Crystal record: Ca5Zn2O7 (C2/m)

Ca5Zn2O7 was built from Mg5Zn2O7 (C2/m; itself made from MgO by substitution) by replacing Mg by Ca.

Method
The DFT code relaxed the cell in PBEsol, with the DFT code's soft PAW datasets, plane waves to 420 eV, Gaussian smearing of 0.1 eV. That geometry also served for the hybrid HSEsol. A copy was also relaxed with the machine-learned potential SevenNet-l3i5.

Computing times, on virtual CPUs of a shared Intel Xeon (Granite Rapids) server
Method | k-points | One run
PBEsol | 9×9×5 | 1.6 min on 1 CPU
HSEsol | 5×5×3 | 2.6 min on 4 CPUs
SevenNet-l3i5 | n/a | under 1 s on 1 CPU
One run is the wall time to compute the 14-atom cell from scratch, at fixed geometry with those k-points, plus any analysis of its bands, orbitals and charges, which differs between methods.

Structure
data_Ca5Zn2O7
_symmetry_space_group_name_H-M 'C2/m'
_symmetry_Int_Tables_number 12
_cell_length_a 10.176
_cell_length_b 4.696
_cell_length_c 7.422
_cell_angle_alpha 90
_cell_angle_beta 100.56
_cell_angle_gamma 90
loop_
_atom_site_label
_atom_site_fract_x
_atom_site_fract_y
_atom_site_fract_z
O1 0.5491 0 0.2017
O2 0.2807 0 0.3559
O3 0 0 0.5
O4 0.8379 0 0.0596
Ca1 0.0646 0 0.2043
Ca2 0.2207 0 0.6544
Ca3 0 0.5 0.5
Zn1 0.3525 0 0.0802

Ca has 6 O at 2.28 to 2.40 Å; Zn has 6 O at 2.02 to 2.48 Å.

Stability
At 0 K, SevenNet-l3i5 finds it unstable, with imaginary vibration at the zone centre (down to 143i cm⁻¹).

Properties
Band gap (eV): PBEsol gives 3.00, HSEsol gives 4.62
Formation energy (eV/atom): PBEsol gives −2.529, SevenNet-l3i5 gives −2.454
Volume per atom (Å³): PBEsol gives 12.45, SevenNet-l3i5 gives 13.01
Harmonic-mean electron mass (m_e): PBEsol gives 0.401

In PBEsol the gap is indirect.